Relaxed structures: FeRuB2

In FeRuB2, every Ru atom was replaced by Mn, Co or Cu. Each began in the structure of FeRuB2, and the atoms and the lattice relaxed within its symmetry.

FeRuB2 (Imm2), relaxed in LDA (VASP):
{"group": "Imm2", "cell": {"a": 2.792, "b": 4.749, "c": 5.497}, "sites": [["B", "4d", 0, 0.3165, 0.9982], ["Fe", "2a", 0, 0, 0.2546], ["Ru", "2a", 0, 0, 0.749]]}

FeRuB2 (Imm2), relaxed in r2SCAN (our DFT code):
{"group": "Imm2", "cell": {"a": 2.833, "b": 4.777, "c": 5.531}, "sites": [["B", "4d", 0, 0.3157, 0.9985], ["Fe", "2a", 0, 0, 0.2553], ["Ru", "2a", 0, 0, 0.7476]]}

FeRuB2 (Imm2), relaxed in OFR2 (VASP):
{"group": "Imm2", "cell": {"a": 2.824, "b": 4.782, "c": 5.535}, "sites": [["B", "4d", 0, 0.3149, 0.9986], ["Fe", "2a", 0, 0, 0.2552], ["Ru", "2a", 0, 0, 0.7476]]}

FeRuB2 (Imm2), relaxed in HSE06 (our DFT code):
{"group": "Imm2", "cell": {"a": 2.811, "b": 4.752, "c": 5.523}, "sites": [["B", "4d", 0, 0.3118, 0.0015], ["Fe", "2a", 0, 0, 0.2521], ["Ru", "2a", 0, 0, 0.7448]]}

FeRuB2 (Imm2), relaxed in HISS (our DFT code):
{"group": "Imm2", "cell": {"a": 2.813, "b": 4.759, "c": 5.529}, "sites": [["B", "4d", 0, 0.3096, 0.0039], ["Fe", "2a", 0, 0, 0.2504], ["Ru", "2a", 0, 0, 0.7417]]}

MnFeB2 (Imm2), relaxed in LDA (VASP):
{"group": "Imm2", "cell": {"a": 2.614, "b": 4.577, "c": 5.421}, "sites": [["B", "4d", 0, 0.3119, 0.0006], ["Fe", "2a", 0, 0, 0.7476], ["Mn", "2a", 0, 0, 0.2511]]}

MnFeB2 (Imm2), relaxed in r2SCAN (our DFT code):
{"group": "Imm2", "cell": {"a": 2.654, "b": 4.602, "c": 5.462}, "sites": [["B", "4d", 0, 0.3114, 0.9992], ["Fe", "2a", 0, 0, 0.2537], ["Mn", "2a", 0, 0, 0.7479]]}

MnFeB2 (Imm2), relaxed in OFR2 (VASP):
{"group": "Imm2", "cell": {"a": 2.647, "b": 4.608, "c": 5.469}, "sites": [["B", "4d", 0, 0.3105, 0.9993], ["Fe", "2a", 0, 0, 0.2537], ["Mn", "2a", 0, 0, 0.7476]]}

MnFeB2 (Imm2), relaxed in HSE06 (our DFT code) (doubtful: a missing or small moment may come from starting with too little spin, or none):
{"group": "Imm2", "cell": {"a": 2.603, "b": 4.571, "c": 5.472}, "sites": [["B", "4d", 0, 0.3075, 0.9986], ["Fe", "2a", 0, 0, 0.2553], ["Mn", "2a", 0, 0, 0.7475]]}

MnFeB2 (Imm2), relaxed in HISS (our DFT code) (doubtful: a missing or small moment may come from starting with too little spin, or none):
{"group": "Imm2", "cell": {"a": 2.578, "b": 4.548, "c": 5.466}, "sites": [["B", "4d", 0, 0.3051, 0.998], ["Fe", "2a", 0, 0, 0.2569], ["Mn", "2a", 0, 0, 0.7471]]}

FeCoB2 (Imm2), relaxed in LDA (VASP):
{"group": "Imm2", "cell": {"a": 2.721, "b": 4.589, "c": 5.188}, "sites": [["B", "4d", 0, 0.313, 0.0002], ["Co", "2a", 0, 0, 0.7438], ["Fe", "2a", 0, 0, 0.2558]]}

FeCoB2 (Imm2), relaxed in r2SCAN (our DFT code):
{"group": "Imm2", "cell": {"a": 2.776, "b": 4.616, "c": 5.211}, "sites": [["B", "4d", 0, 0.313, 0.0001], ["Co", "2a", 0, 0, 0.7427], ["Fe", "2a", 0, 0, 0.2571]]}

FeCoB2 (Imm2), relaxed in OFR2 (VASP):
{"group": "Imm2", "cell": {"a": 2.768, "b": 4.626, "c": 5.219}, "sites": [["B", "4d", 0, 0.3123, 0.9998], ["Co", "2a", 0, 0, 0.2573], ["Fe", "2a", 0, 0, 0.743]]}

FeCoB2 (Imm2), relaxed in HSE06 (our DFT code) (doubtful: a missing or small moment may come from starting with too little spin, or none):
{"group": "Imm2", "cell": {"a": 2.7, "b": 4.62, "c": 5.209}, "sites": [["B", "4d", 0, 0.3093, 0.999], ["Co", "2a", 0, 0, 0.7432], ["Fe", "2a", 0, 0, 0.2587]]}

FeCoB2 (Imm2), relaxed in HISS (our DFT code) (doubtful: a missing or small moment may come from starting with too little spin, or none):
{"group": "Imm2", "cell": {"a": 2.657, "b": 4.61, "c": 5.212}, "sites": [["B", "4d", 0, 0.3075, 0.9983], ["Co", "2a", 0, 0, 0.7434], ["Fe", "2a", 0, 0, 0.2601]]}

FeCuB2 (Imm2), relaxed in LDA (VASP):
{"group": "Imm2", "cell": {"a": 2.839, "b": 4.632, "c": 5.294}, "sites": [["B", "4d", 0, 0.3151, 0.9961], ["Cu", "2a", 0, 0, 0.7445], ["Fe", "2a", 0, 0, 0.2632]]}

FeCuB2 (Imm2), relaxed in r2SCAN (our DFT code):
{"group": "Imm2", "cell": {"a": 2.927, "b": 4.729, "c": 5.229}, "sites": [["B", "4d", 0, 0.3188, 0.0046], ["Cu", "2a", 0, 0, 0.2536], ["Fe", "2a", 0, 0, 0.7373]]}

FeCuB2 (Imm2), relaxed in OFR2 (VASP):
{"group": "Imm2", "cell": {"a": 2.919, "b": 4.738, "c": 5.236}, "sites": [["B", "4d", 0, 0.3174, 0.0043], ["Cu", "2a", 0, 0, 0.254], ["Fe", "2a", 0, 0, 0.7373]]}

FeCuB2 (Imm2), relaxed in HSE06 (our DFT code) (doubtful: a missing or small moment may come from starting with too little spin, or none):
{"group": "Imm2", "cell": {"a": 2.85, "b": 4.767, "c": 5.245}, "sites": [["B", "4d", 0, 0.3182, 0.0064], ["Cu", "2a", 0, 0, 0.2499], ["Fe", "2a", 0, 0, 0.7374]]}

FeCuB2 (Imm2), relaxed in HISS (our DFT code) (doubtful: a missing or small moment may come from starting with too little spin, or none):
{"group": "Imm2", "cell": {"a": 2.834, "b": 4.793, "c": 5.187}, "sites": [["B", "4d", 0, 0.3186, 0.007], ["Cu", "2a", 0, 0, 0.2482], ["Fe", "2a", 0, 0, 0.7379]]}

FeCoB2 (Imm2), held on the lattice of FeRuB2, spin-polarized, relaxed in PBEsol (our DFT code):
{"group": "Imm2", "cell": {"a": 2.804, "b": 4.773, "c": 5.521}, "sites": [["B", "4d", 0, 0.3138, 0.0001], ["Co", "2a", 0, 0, 0.7411], ["Fe", "2a", 0, 0, 0.2587]]}

FeCoB2 (Imm2), held on the lattice of FeRuB2, spin-polarized, relaxed in LDA (VASP):
{"group": "Imm2", "cell": {"a": 2.792, "b": 4.749, "c": 5.497}, "sites": [["B", "4d", 0, 0.3139, 0.0002], ["Co", "2a", 0, 0, 0.7407], ["Fe", "2a", 0, 0, 0.2588]]}

FeCoB2 (Imm2), held on the lattice of FeRuB2, spin-polarized, relaxed in r2SCAN (our DFT code) (doubtful):
{"group": "Imm2", "cell": {"a": 2.833, "b": 4.777, "c": 5.529}, "sites": [["B", "4d", 0, 0.3146, 0.001], ["Co", "2a", 0, 0, 0.7412], ["Fe", "2a", 0, 0, 0.2567]]}

FeCoB2 (Imm2), held on the lattice of FeRuB2, spin-polarized, relaxed in OFR2 (VASP) (doubtful):
{"group": "Imm2", "cell": {"a": 2.824, "b": 4.782, "c": 5.535}, "sites": [["B", "4d", 0, 0.3122, 0.0001], ["Co", "2a", 0, 0, 0.7411], ["Fe", "2a", 0, 0, 0.2587]]}

FeCoB2 (Imm2), held on the lattice of FeRuB2, spin-polarized, relaxed in HSE06 (our DFT code) (doubtful):
{"group": "Imm2", "cell": {"a": 2.812, "b": 4.752, "c": 5.524}, "sites": [["B", "4d", 0, 0.3141, 0.9989], ["Co", "2a", 0, 0, 0.2588], ["Fe", "2a", 0, 0, 0.7435]]}

FeCoB2 (Imm2), held on the lattice of FeRuB2, spin-polarized, relaxed in HISS (our DFT code) (doubtful):
{"group": "Imm2", "cell": {"a": 2.813, "b": 4.759, "c": 5.529}, "sites": [["B", "4d", 0, 0.3139, 0.0014], ["Co", "2a", 0, 0, 0.7402], ["Fe", "2a", 0, 0, 0.257]]}
